Relaxed structures: InAlGaBP4

In InAlGaBP4, one In atom in 4 was replaced by Cd or Sn. All runs used one cell of 32 atoms, in which the atoms and the lattice relaxed.

InAlGaBP4 (Pm), relaxed in PBE (VASP):
{"group": "Pm", "cell": {"a": 6.608, "b": 3.804, "c": 6.646, "beta": 109.03}, "sites": [["Al", "1b", 0.9997, 0.5, 0.5038], ["B", "1a", 0.0037, 0, 0.9962], ["Ga", "1b", 0.4954, 0.5, 0.9977], ["In", "1a", 0.5072, 0, 0.4929], ["P", "1a", 0.3307, 0, 0.0968], ["P", "1a", 0.9059, 0, 0.6702], ["P", "1b", 0.3649, 0.5, 0.6334], ["P", "1b", 0.8927, 0.5, 0.1089]]}

Cd substituting for In in InAlGaBP4 (Pm), 1 in 4, relaxed in PBE (VASP):
32
Lattice="0 -7.7335 -0.0196 7.4818 -3.853 5.4049 -7.4818 -3.853 5.4049" pbc="T T T"
P -1.915 -3.877 1.444
P 1.915 -3.877 1.444
Al -1.854 -5.779 2.714
Al 1.854 -5.779 2.714
Ga -1.854 -1.966 2.709
Ga 1.854 -1.966 2.709
P -3.733 -9.938 4.139
P 0 -9.939 4.138
P 3.733 -9.938 4.139
P -3.733 -5.497 4.141
P 0 -5.467 4.126
P 3.733 -5.497 4.141
Cd 0 -7.699 5.163
In -3.659 -7.717 5.308
In 3.659 -7.717 5.308
B 0 -3.848 5.337
B -3.739 -3.854 5.379
B 3.739 -3.854 5.379
P -5.614 -11.582 6.56
P -1.876 -11.576 6.553
P 1.876 -11.576 6.553
P 5.614 -11.582 6.56
P -1.781 -7.723 6.88
P 1.781 -7.723 6.88
Al -1.873 -9.635 8.116
Al 1.873 -9.635 8.116
Ga -1.872 -5.804 8.112
Ga 1.872 -5.804 8.112
P 0 -13.782 9.553
P 0 -9.358 9.554
In 0 -11.57 10.729
B 0 -7.708 10.784

Sn substituting for In in InAlGaBP4 (Pm), 1 in 4, relaxed in PBE (VASP):
32
Lattice="0 -7.7608 -0.0187 7.5798 -3.867 5.348 -7.5798 -3.867 5.348" pbc="T T T"
P -1.898 -3.891 1.452
P 1.898 -3.891 1.452
Al -1.892 -5.812 2.701
Al 1.892 -5.812 2.701
Ga -1.9 -1.956 2.692
Ga 1.9 -1.956 2.692
P -3.803 -9.983 4.077
P 0 -10.049 4.107
P 3.803 -9.983 4.077
P -3.801 -5.505 4.077
P 3.801 -5.505 4.077
P 0 -5.425 4.121
Sn 0 -7.742 5.132
In -3.802 -7.746 5.237
In 3.802 -7.746 5.237
B -3.799 -3.866 5.309
B 3.799 -3.866 5.309
B 0 -11.613 5.363
P -5.695 -11.621 6.493
P -1.897 -11.618 6.501
P 1.897 -11.618 6.501
P 5.695 -11.621 6.493
P -1.859 -7.753 6.747
P 1.859 -7.753 6.747
Al -1.879 -9.668 8.026
Al 1.879 -9.668 8.026
Ga -1.878 -5.828 8.026
Ga 1.878 -5.828 8.026
P 0 -13.844 9.44
P 0 -9.378 9.44
In 0 -11.613 10.606
B 0 -7.733 10.669
